Relaxed structures: Mo3CAs

Biaxial strain was applied to Mo3CAs in the (001) plane. Positive strain is tensile. The atoms and the rest of the lattice relaxed, so that the only stress is the imposed one.

Mo3CAs (Cmcm), relaxed in HSE06:
{"group": "Cmcm", "cell": {"a": 3.091, "b": 10.887, "c": 7.933}, "sites": [["As", "4c", 0, 0.265, 0.25], ["C", "4a", 0, 0, 0], ["Mo", "4c", 0, 0.0434, 0.75], ["Mo", "8f", 0, 0.3751, 0.5553]]}

Mo3CAs (Cmcm), +0.5% biaxial strain in the (001) plane, relaxed in r2SCAN:
{"group": "Cmcm", "cell": {"a": 3.148, "b": 10.993, "c": 7.932}, "sites": [["As", "4c", 0, 0.2638, 0.25], ["C", "4a", 0, 0, 0], ["Mo", "4c", 0, 0.047, 0.75], ["Mo", "8f", 0, 0.3764, 0.5582]]}

Mo3CAs (Cmcm), +0.5% biaxial strain in the (001) plane, relaxed in PBEsol:
{"group": "Cmcm", "cell": {"a": 3.107, "b": 10.942, "c": 7.912}, "sites": [["As", "4c", 0, 0.2642, 0.25], ["C", "4a", 0, 0, 0], ["Mo", "4c", 0, 0.0446, 0.75], ["Mo", "8f", 0, 0.3749, 0.5553]]}

Mo3CAs (Cmcm), +0.5% biaxial strain in the (001) plane, relaxed in r2SCAN+SOC:
{"group": "Cmcm", "cell": {"a": 3.148, "b": 10.993, "c": 7.933}, "sites": [["As", "4c", 0, 0.2638, 0.25], ["C", "4a", 0, 0, 0], ["Mo", "4c", 0, 0.047, 0.75], ["Mo", "8f", 0, 0.3764, 0.5581]]}

Mo3CAs (Cmcm), +0.5% biaxial strain in the (001) plane, relaxed in HSE06:
{"group": "Cmcm", "cell": {"a": 3.107, "b": 10.943, "c": 7.906}, "sites": [["As", "4c", 0, 0.2647, 0.75], ["C", "4a", 0, 0, 0], ["Mo", "4c", 0, 0.0445, 0.25], ["Mo", "8f", 0, 0.3758, 0.0559]]}

Mo3CAs (Cmcm), +1% biaxial strain in the (001) plane, relaxed in r2SCAN:
{"group": "Cmcm", "cell": {"a": 3.163, "b": 11.048, "c": 7.9}, "sites": [["As", "4c", 0, 0.2633, 0.25], ["C", "4a", 0, 0, 0], ["Mo", "4c", 0, 0.0485, 0.75], ["Mo", "8f", 0, 0.3773, 0.5591]]}

Mo3CAs (Cmcm), +1% biaxial strain in the (001) plane, relaxed in PBEsol:
{"group": "Cmcm", "cell": {"a": 3.122, "b": 10.997, "c": 7.883}, "sites": [["As", "4c", 0, 0.2638, 0.75], ["C", "4a", 0, 0, 0], ["Mo", "4c", 0, 0.0459, 0.25], ["Mo", "8f", 0, 0.3756, 0.056]]}

Mo3CAs (Cmcm), +1% biaxial strain in the (001) plane, relaxed in r2SCAN+SOC:
{"group": "Cmcm", "cell": {"a": 3.163, "b": 11.047, "c": 7.901}, "sites": [["As", "4c", 0, 0.2633, 0.75], ["C", "4a", 0, 0, 0], ["Mo", "4c", 0, 0.0485, 0.25], ["Mo", "8f", 0, 0.3772, 0.059]]}

Mo3CAs (Cmcm), +1% biaxial strain in the (001) plane, relaxed in HSE06:
{"group": "Cmcm", "cell": {"a": 3.122, "b": 10.997, "c": 7.877}, "sites": [["As", "4c", 0, 0.2644, 0.25], ["C", "4a", 0, 0, 0], ["Mo", "4c", 0, 0.0458, 0.75], ["Mo", "8f", 0, 0.3765, 0.5567]]}

Mo3CAs (Cmcm), +1.5% biaxial strain in the (001) plane, relaxed in r2SCAN:
{"group": "Cmcm", "cell": {"a": 3.179, "b": 11.103, "c": 7.868}, "sites": [["As", "4c", 0, 0.2629, 0.25], ["C", "4a", 0, 0, 0], ["Mo", "4c", 0, 0.0499, 0.75], ["Mo", "8f", 0, 0.3781, 0.5598]]}

Mo3CAs (Cmcm), +1.5% biaxial strain in the (001) plane, relaxed in PBEsol:
{"group": "Cmcm", "cell": {"a": 3.138, "b": 11.051, "c": 7.854}, "sites": [["As", "4c", 0, 0.2634, 0.75], ["C", "4a", 0, 0, 0], ["Mo", "4c", 0, 0.0474, 0.25], ["Mo", "8f", 0, 0.3765, 0.0569]]}

Mo3CAs (Cmcm), +1.5% biaxial strain in the (001) plane, relaxed in r2SCAN+SOC:
{"group": "Cmcm", "cell": {"a": 3.179, "b": 11.102, "c": 7.869}, "sites": [["As", "4c", 0, 0.2629, 0.75], ["C", "4a", 0, 0, 0], ["Mo", "4c", 0, 0.0499, 0.25], ["Mo", "8f", 0, 0.3781, 0.0598]]}

Mo3CAs (Cmcm), +1.5% biaxial strain in the (001) plane, relaxed in HSE06:
{"group": "Cmcm", "cell": {"a": 3.137, "b": 11.052, "c": 7.845}, "sites": [["As", "4c", 0, 0.2639, 0.75], ["C", "4a", 0, 0, 0], ["Mo", "4c", 0, 0.0476, 0.25], ["Mo", "8f", 0, 0.3775, 0.058]]}

Mo3CAs (Cmcm), +1.5% biaxial strain in the (001) plane, other dimensions held, relaxed in r2SCAN:
{"group": "Cmcm", "cell": {"a": 3.179, "b": 11.103, "c": 7.964}, "sites": [["As", "4c", 0, 0.2634, 0.25], ["C", "4a", 0, 0, 0], ["Mo", "4c", 0, 0.0483, 0.75], ["Mo", "8f", 0, 0.3784, 0.5602]]}

Mo3CAs (Cmcm), +1.5% biaxial strain in the (001) plane, other dimensions held, relaxed in PBEsol:
{"group": "Cmcm", "cell": {"a": 3.138, "b": 11.051, "c": 7.942}, "sites": [["As", "4c", 0, 0.264, 0.75], ["C", "4a", 0, 0, 0], ["Mo", "4c", 0, 0.0457, 0.25], ["Mo", "8f", 0, 0.3766, 0.0568]]}

Mo3CAs (Cmcm), +1.5% biaxial strain in the (001) plane, other dimensions held, relaxed in r2SCAN+SOC:
{"group": "Cmcm", "cell": {"a": 3.179, "b": 11.102, "c": 7.965}, "sites": [["As", "4c", 0, 0.2635, 0.75], ["C", "4a", 0, 0, 0], ["Mo", "4c", 0, 0.0482, 0.25], ["Mo", "8f", 0, 0.3784, 0.0601]]}

Mo3CAs (Cmcm), +1.5% biaxial strain in the (001) plane, other dimensions held, relaxed in HSE06:
{"group": "Cmcm", "cell": {"a": 3.137, "b": 11.052, "c": 7.933}, "sites": [["As", "4c", 0, 0.2644, 0.75], ["C", "4a", 0, 0, 0], ["Mo", "4c", 0, 0.0461, 0.25], ["Mo", "8f", 0, 0.3777, 0.0582]]}
